Relaxed structures: ZrIn2Ga

In ZrIn2Ga, every Ga atom was replaced by Al, Si or Zn. Each began in the structure of ZrIn2Ga, and the atoms and the lattice relaxed within its symmetry.

ZrIn2Ga (I4/mmm), relaxed in TPSS (VASP):
{"group": "I4/mmm", "cell": {"a": 4.107, "c": 9.708}, "sites": [["Ga", "2b", 0, 0, 0.5], ["In", "4d", 0, 0.5, 0.25], ["Zr", "2a", 0, 0, 0]]}

ZrIn2Ga (I4/mmm), relaxed in SCAN+rVV10 (VASP):
{"group": "I4/mmm", "cell": {"a": 4.077, "c": 9.708}, "sites": [["Ga", "2b", 0, 0, 0.5], ["In", "4d", 0, 0.5, 0.25], ["Zr", "2a", 0, 0, 0]]}

ZrIn2Ga (I4/mmm), relaxed in vdW-DF2 (SIESTA):
{"group": "I4/mmm", "cell": {"a": 4.278, "c": 10.277}, "sites": [["Ga", "2b", 0, 0, 0.5], ["In", "4d", 0, 0.5, 0.25], ["Zr", "2a", 0, 0, 0]]}

ZrIn2Al (I4/mmm), relaxed in TPSS (VASP):
{"group": "I4/mmm", "cell": {"a": 4.137, "c": 9.575}, "sites": [["Al", "2b", 0, 0, 0.5], ["In", "4d", 0, 0.5, 0.25], ["Zr", "2a", 0, 0, 0]]}

ZrIn2Al (I4/mmm), relaxed in SCAN+rVV10 (VASP):
{"group": "I4/mmm", "cell": {"a": 4.119, "c": 9.561}, "sites": [["Al", "2b", 0, 0, 0.5], ["In", "4d", 0, 0.5, 0.25], ["Zr", "2a", 0, 0, 0]]}

ZrIn2Si (I4/mmm), relaxed in PBEsol (our DFT code):
{"group": "I4/mmm", "cell": {"a": 4.023, "c": 9.699}, "sites": [["In", "4d", 0, 0.5, 0.25], ["Si", "2b", 0, 0, 0.5], ["Zr", "2a", 0, 0, 0]]}

ZrIn2Si (I4/mmm), relaxed in TPSS (VASP):
{"group": "I4/mmm", "cell": {"a": 4.05, "c": 9.753}, "sites": [["In", "4d", 0, 0.5, 0.25], ["Si", "2b", 0, 0, 0.5], ["Zr", "2a", 0, 0, 0]]}

ZrIn2Si (I4/mmm), relaxed in SCAN+rVV10 (VASP):
{"group": "I4/mmm", "cell": {"a": 4.03, "c": 9.754}, "sites": [["In", "4d", 0, 0.5, 0.25], ["Si", "2b", 0, 0, 0.5], ["Zr", "2a", 0, 0, 0]]}

ZrIn2Si (I4/mmm), relaxed in HSE06 (our DFT code):
{"group": "I4/mmm", "cell": {"a": 4.048, "c": 9.775}, "sites": [["In", "4d", 0, 0.5, 0.25], ["Si", "2b", 0, 0, 0.5], ["Zr", "2a", 0, 0, 0]]}

ZrIn2Zn (I4/mmm), relaxed in PBEsol (our DFT code):
{"group": "I4/mmm", "cell": {"a": 4.134, "c": 9.403}, "sites": [["In", "4d", 0, 0.5, 0.25], ["Zn", "2b", 0, 0, 0.5], ["Zr", "2a", 0, 0, 0]]}

ZrIn2Zn (I4/mmm), relaxed in TPSS (VASP):
{"group": "I4/mmm", "cell": {"a": 4.156, "c": 9.434}, "sites": [["In", "4d", 0, 0.5, 0.25], ["Zn", "2b", 0, 0, 0.5], ["Zr", "2a", 0, 0, 0]]}

ZrIn2Zn (I4/mmm), relaxed in SCAN+rVV10 (VASP):
{"group": "I4/mmm", "cell": {"a": 4.134, "c": 9.437}, "sites": [["In", "4d", 0, 0.5, 0.25], ["Zn", "2b", 0, 0, 0.5], ["Zr", "2a", 0, 0, 0]]}

ZrIn2Zn (I4/mmm), relaxed in HSE06 (our DFT code):
{"group": "I4/mmm", "cell": {"a": 4.189, "c": 9.458}, "sites": [["In", "4d", 0, 0.5, 0.25], ["Zn", "2b", 0, 0, 0.5], ["Zr", "2a", 0, 0, 0]]}

ZrIn2Zn (I4/mmm), relaxed in vdW-DF2 (SIESTA):
{"group": "I4/mmm", "cell": {"a": 4.313, "c": 9.929}, "sites": [["In", "4d", 0, 0.5, 0.25], ["Zn", "2b", 0, 0, 0.5], ["Zr", "2a", 0, 0, 0]]}

ZrIn2Al (I4/mmm), held on the lattice of ZrIn2Ga, relaxed in r2SCAN (our DFT code):
{"group": "I4/mmm", "cell": {"a": 4.107, "c": 9.782}, "sites": [["Al", "2b", 0, 0, 0.5], ["In", "4d", 0, 0.5, 0.25], ["Zr", "2a", 0, 0, 0]]}

ZrIn2Al (I4/mmm), held on the lattice of ZrIn2Ga, relaxed in PBEsol (our DFT code):
{"group": "I4/mmm", "cell": {"a": 4.079, "c": 9.666}, "sites": [["Al", "2b", 0, 0, 0.5], ["In", "4d", 0, 0.5, 0.25], ["Zr", "2a", 0, 0, 0]]}

ZrIn2Al (I4/mmm), held on the lattice of ZrIn2Ga, relaxed in TPSS (VASP):
{"group": "I4/mmm", "cell": {"a": 4.108, "c": 9.708}, "sites": [["Al", "2b", 0, 0, 0.5], ["In", "4d", 0, 0.5, 0.25], ["Zr", "2a", 0, 0, 0]]}

ZrIn2Al (I4/mmm), held on the lattice of ZrIn2Ga, relaxed in SCAN+rVV10 (VASP):
{"group": "I4/mmm", "cell": {"a": 4.077, "c": 9.708}, "sites": [["Al", "2b", 0, 0, 0.5], ["In", "4d", 0, 0.5, 0.25], ["Zr", "2a", 0, 0, 0]]}

ZrIn2Al (I4/mmm), held on the lattice of ZrIn2Ga, relaxed in HSE06 (our DFT code):
{"group": "I4/mmm", "cell": {"a": 4.108, "c": 9.766}, "sites": [["Al", "2b", 0, 0, 0.5], ["In", "4d", 0, 0.5, 0.25], ["Zr", "2a", 0, 0, 0]]}
